Relaxed structures: BiSbSe2Te

In a sheet of BiSbSe2Te, every Bi atom was replaced by Sc, Ga or As. Each began in the structure of BiSbSe2Te, and the atoms and the in-plane lattice relaxed within its symmetry.

A sheet of ScSbSe2Te, relaxed in PBEsol (GPAW):
10
Lattice="6.9905 0 0 0 3.984 0 0 0 19.8764" pbc="T T F"
Se 0.995 1.992 6.514
Se 4.734 0 6.651
Sb 2.304 0 7.876
Sc 5.781 1.992 8.027
Te 0 0 9.938
Te 3.495 1.992 9.938
Sc 1.209 1.992 11.85
Sb 4.687 0 12.001
Se 2.257 0 13.225
Se 5.996 1.992 13.363

A sheet of GaSbSe2Te, unstable to distortion according to a learned potential, relaxed in PBEsol (GPAW):
10
Lattice="6.8645 0 0 0 3.889 0 0 0 19.7258" pbc="T T F"
Se 0.915 1.945 6.426
Se 4.739 0 6.588
Sb 2.259 0 7.822
Ga 5.693 1.945 7.943
Te 0 0 9.863
Te 3.432 1.945 9.863
Ga 1.172 1.945 11.782
Sb 4.605 0 11.904
Se 2.126 0 13.138
Se 5.949 1.945 13.3

A sheet of AsSbSe2Te, unstable to distortion according to a learned potential, relaxed in PBEsol (GPAW):
10
Lattice="6.8818 0 0 0 3.9531 0 0 0 19.6776" pbc="T T F"
Se 0.949 1.977 6.359
Se 4.756 0 6.47
Sb 2.276 0 7.814
As 5.749 1.977 7.898
Te 0 0 9.839
Te 3.441 1.977 9.839
As 1.133 1.977 11.779
Sb 4.606 0 11.864
Se 2.126 0 13.207
Se 5.933 1.977 13.319
